Relaxed structures: RuSnS4

In RuSnS4, every Sn atom was replaced by Si or Pt. Each began in the structure of RuSnS4, and the atoms and the lattice relaxed within its symmetry.

RuSnS4 (Cmmm), unstable to distortion according to a learned potential, relaxed in PBE (SIESTA):
{"group": "Cmmm", "cell": {"a": 8.141, "b": 8.158, "c": 3.828}, "sites": [["Ru", "2c", 0, 0.5, 0.5], ["S", "4g", 0.1745, 0.5, 0], ["S", "4j", 0, 0.207, 0.5], ["Sn", "2a", 0, 0, 0]]}

RuSiS4 (Cmmm), unstable to distortion according to a learned potential, relaxed in PBE (SIESTA):
{"group": "Cmmm", "cell": {"a": 7.617, "b": 7.702, "c": 3.611}, "sites": [["Ru", "2c", 0, 0.5, 0.5], ["S", "4g", 0.1954, 0.5, 0], ["S", "4j", 0, 0.1898, 0.5], ["Si", "2a", 0, 0, 0]]}

RuPtS4 (Cmmm), unstable to distortion according to a learned potential, relaxed in PBE (SIESTA):
{"group": "Cmmm", "cell": {"a": 7.669, "b": 7.709, "c": 3.753}, "sites": [["Pt", "2a", 0, 0, 0], ["Ru", "2c", 0, 0.5, 0.5], ["S", "4g", 0.1891, 0.5, 0], ["S", "4j", 0, 0.1967, 0.5]]}

RuPtS4 (Cmmm), held on the lattice of RuSnS4, relaxed in PBEsol (VASP):
{"group": "Cmmm", "cell": {"a": 7.943, "b": 8.009, "c": 3.762}, "sites": [["Pt", "2a", 0, 0, 0], ["Ru", "2c", 0, 0.5, 0.5], ["S", "4g", 0.1848, 0.5, 0], ["S", "4j", 0, 0.1937, 0.5]]}

RuPtS4 (Cmmm), held on the lattice of RuSnS4, relaxed in PBE (SIESTA):
{"group": "Cmmm", "cell": {"a": 8.142, "b": 8.157, "c": 3.828}, "sites": [["Pt", "2a", 0, 0, 0], ["Ru", "2c", 0, 0.5, 0.5], ["S", "4g", 0.1835, 0.5, 0], ["S", "4j", 0, 0.1941, 0.5]]}
